VFe2ZnN (P4/mmm)

VFe2ZnN was modelled from MnFe2ZnN (P4/mmm) by replacing Mn by V.

How was it computed?
The geometry is from r2SCAN (our DFT code, 500 eV cutoff) under symmetry constraints. Values from PBEsol (our DFT code) follow a separate relaxation.

Computing times, on virtual CPUs of a shared AMD EPYC server
Method | k-points | One run
r2SCAN (our DFT code) | 10×10×10 | 75 s on 1 CPU
PBEsol (our DFT code) | 10×10×10 | 53 s on 1 CPU
r2SCAN+SOC (VASP) | 10×10×10 | not given
SCAN (VASP) | 10×10×10 | not given
PBEsol+DMFT (w2dynamics) | 16×16×16 | not given
One run is the wall time to compute the 5-atom cell from scratch, at fixed geometry with those k-points, plus any analysis of its bands, orbitals and charges, which differs between methods. DMFT's k-points and times are for primitive cells, which can have fewer atoms, and one run covers its bands and all the iterations of its loop.

r2SCAN tends to overstate a metal's moments. Bulk VFe2ZnN was computed with parallel spins. At its relaxed geometry under PBEsol, the lower of two antiparallel starts ends about 40 meV per magnetic atom lower, so the moment, gap and stability given are not the ground state's. That test may not hold for r2SCAN, which finds much larger moments.

Where are the atoms?
The crystal is tetragonal (P4/mmm). Its primitive cell in JSON:
{"lattice_angstrom": [[0.0, -2.6775, 2.6775], [0.0, 2.6775, 2.6775], [-3.9784, 0.0, 0.0]], "species": ["N", "V", "Fe", "Fe", "Zn"], "fractional": [[0.0, 0.0, 0.5], [0.0, 0.0, 0.0], [0.0, 0.5, 0.5], [0.5, 0.0, 0.5], [0.5, 0.5, 0.0]]}

What does the calculation predict?
Property | Method and value
Formation energy (eV/atom) | r2SCAN gives −0.258, PBEsol gives −0.339
Spin moment per atom (μB) | r2SCAN gives 1.15, PBEsol gives 0.22
Volume per atom (Å³) | r2SCAN gives 11.41, PBEsol gives 10.48

It has no band gap in r2SCAN, and the states at the Fermi level are mainly Fe d and V d. The hybrid HSE06 in our DFT code has no result, as its electronic state failed the program's own checks. The hybrid HSE06 in the program VASP has no result, as it failed a test of convergence. Dynamical mean-field theory (PBEsol+DMFT in w2dynamics; U = 7.2 eV and J = 0.82 eV on Fe d; U = 5.8 eV and J = 0.64 eV on V d; a static U of 6 eV on N p) describes the paramagnet at 600 K. Such results depend on U and J, and some true Mott insulators stay metals. The paramagnet is a metal whose quasiparticles are damped, so its mass enhancement is rough. It has a mass enhancement of 2.9 and unscreened d moments of up to 1.3 μB.

What is known of its stability?
At 0 K, r2SCAN finds no imaginary vibration at the zone centre.